Relaxed structures: Sc2Ge2S5

Sheets with different numbers of (0001) layers were taken from layered Sc2Ge2S5, stacked as in the bulk. Indices refer to the conventional cell of the ordered crystal (P-3m1). Each sheet stands free in vacuum, and its atoms and in-plane lattice relaxed.

Sc2Ge2S5 (P-3m1), relaxed in LDA (GPAW):
{"group": "P-3m1", "cell": {"a": 3.687, "c": 14.814}, "sites": [["Ge", "2d", "1/3", "2/3", 0.1038], ["S", "1a", 0, 0, 0], ["S", "2d", "1/3", "2/3", 0.4025], ["S", "2d", "1/3", "2/3", 0.7903], ["Sc", "2c", 0, 0, 0.322]]}

Sc2Ge2S5 (P-3m1), relaxed in vdW-DF-cx (SIESTA):
{"group": "P-3m1", "cell": {"a": 3.757, "c": 15.157}, "sites": [["Ge", "2d", "1/3", "2/3", 0.1051], ["S", "1a", 0, 0, 0], ["S", "2d", "1/3", "2/3", 0.4019], ["S", "2d", "1/3", "2/3", 0.7878], ["Sc", "2c", 0, 0, 0.323]]}

A sheet of Sc2Ge2S5 (P-3m1), 1 layer, relaxed in LDA (GPAW):
9
Lattice="3.689 0 0 -1.8445 3.1948 0 0 0 25.1557" pbc="T T F"
S 0 2.13 6.617
Sc 0 0 7.802
S 1.845 1.065 9.469
Ge 0 2.13 11.039
S 0 0 12.578
Ge 1.845 1.065 14.117
S 0 2.13 15.686
Sc 0 0 17.353
S 1.845 1.065 18.539

A sheet of Sc2Ge2S5 (P-3m1), 1 layer, relaxed in vdW-DF-cx (SIESTA):
9
Lattice="3.7561 0 0 -1.8781 3.2529 0 0 0 25.1557" pbc="T T F"
S 0 2.169 6.484
Sc 0 0 7.681
S 1.878 1.084 9.362
Ge 0 2.169 10.986
S 0 0 12.578
Ge 1.878 1.084 14.169
S 0 2.169 15.793
Sc 0 0 17.475
S 1.878 1.084 18.671

A sheet of Sc2Ge2S5 (P-3m1), 2 layers, relaxed in vdW-DF-cx (SIESTA):
18
Lattice="3.7566 0 0 -1.8783 3.2533 0 0 0 40.3338" pbc="T T F"
S 0 2.169 6.493
Sc 0 0 7.688
S 1.878 1.084 9.37
Ge 0 2.169 10.993
S 0 0 12.585
Ge 1.878 1.084 14.177
S 0 2.169 15.802
Sc 0 0 17.482
S 1.878 1.084 18.679
S 0 2.169 21.655
Sc 0 0 22.852
S 1.878 1.084 24.532
Ge 0 2.169 26.157
S 0 0 27.749
Ge 1.878 1.084 29.341
S 0 2.169 30.964
Sc 0 0 32.646
S 1.878 1.084 33.841
